Relaxed structures: Ga3AlAs4

In Ga3AlAs4, every As atom was replaced by P or Sb. Each began in the structure of Ga3AlAs4, and the atoms and the lattice relaxed within its symmetry.

Ga3AlAs4 (R3m), relaxed in PBEsol (VASP):
{"group": "R3m", "cell": {"a": 4.008, "c": 39.246}, "sites": [["Al", "3a", 0, 0, 0.4999], ["As", "3a", 0, 0, 0.0624], ["As", "3a", 0, 0, 0.3126], ["As", "3a", 0, 0, 0.5626], ["As", "3a", 0, 0, 0.8125], ["Ga", "3a", 0, 0, 0.2502], ["Ga", "3a", 0, 0, 0.7499], ["Ga", "3a", 0, 0, 0]]}

Ga3AlAs4 (R3m), relaxed in LDA (Quantum ESPRESSO):
{"group": "R3m", "cell": {"a": 3.972, "c": 38.9}, "sites": [["Al", "3a", 0, 0, 0.4999], ["As", "3a", 0, 0, 0.0624], ["As", "3a", 0, 0, 0.3126], ["As", "3a", 0, 0, 0.5626], ["As", "3a", 0, 0, 0.8124], ["Ga", "3a", 0, 0, 0.2502], ["Ga", "3a", 0, 0, 0.7498], ["Ga", "3a", 0, 0, 0]]}

Ga3AlP4 (R3m), relaxed in PBEsol (VASP):
{"group": "R3m", "cell": {"a": 3.851, "c": 37.724}, "sites": [["Al", "3a", 0, 0, 0.5], ["Ga", "3a", 0, 0, 0.2502], ["Ga", "3a", 0, 0, 0.7498], ["Ga", "3a", 0, 0, 0], ["P", "3a", 0, 0, 0.0624], ["P", "3a", 0, 0, 0.3126], ["P", "3a", 0, 0, 0.5627], ["P", "3a", 0, 0, 0.8124]]}

Ga3AlP4 (R3m), relaxed in LDA (Quantum ESPRESSO):
{"group": "R3m", "cell": {"a": 3.82, "c": 37.423}, "sites": [["Al", "3a", 0, 0, 0.5], ["Ga", "3a", 0, 0, 0.2503], ["Ga", "3a", 0, 0, 0.7497], ["Ga", "3a", 0, 0, 0], ["P", "3a", 0, 0, 0.0623], ["P", "3a", 0, 0, 0.3126], ["P", "3a", 0, 0, 0.5628], ["P", "3a", 0, 0, 0.8123]]}

Ga3AlSb4 (R3m), relaxed in PBEsol (VASP):
{"group": "R3m", "cell": {"a": 4.334, "c": 42.418}, "sites": [["Al", "3a", 0, 0, 0.4999], ["Ga", "3a", 0, 0, 0.2503], ["Ga", "3a", 0, 0, 0.7496], ["Ga", "3a", 0, 0, 0], ["Sb", "3a", 0, 0, 0.0624], ["Sb", "3a", 0, 0, 0.3127], ["Sb", "3a", 0, 0, 0.5629], ["Sb", "3a", 0, 0, 0.8122]]}

Ga3AlP4 (R3m), held on the lattice of Ga3AlAs4, relaxed in PBEsol (VASP):
{"group": "R3m", "cell": {"a": 4.008, "c": 39.246}, "sites": [["Al", "3a", 0, 0, 0.4999], ["Ga", "3a", 0, 0, 0.2502], ["Ga", "3a", 0, 0, 0.7499], ["Ga", "3a", 0, 0, 0], ["P", "3a", 0, 0, 0.0624], ["P", "3a", 0, 0, 0.3126], ["P", "3a", 0, 0, 0.5626], ["P", "3a", 0, 0, 0.8125]]}

Ga3AlP4 (R3m), held on the lattice of Ga3AlAs4, relaxed in LDA (Quantum ESPRESSO):
{"group": "R3m", "cell": {"a": 3.972, "c": 38.902}, "sites": [["Al", "3a", 0, 0, 0.4999], ["Ga", "3a", 0, 0, 0.2503], ["Ga", "3a", 0, 0, 0.7498], ["Ga", "3a", 0, 0, 0], ["P", "3a", 0, 0, 0.0624], ["P", "3a", 0, 0, 0.3126], ["P", "3a", 0, 0, 0.5627], ["P", "3a", 0, 0, 0.8124]]}
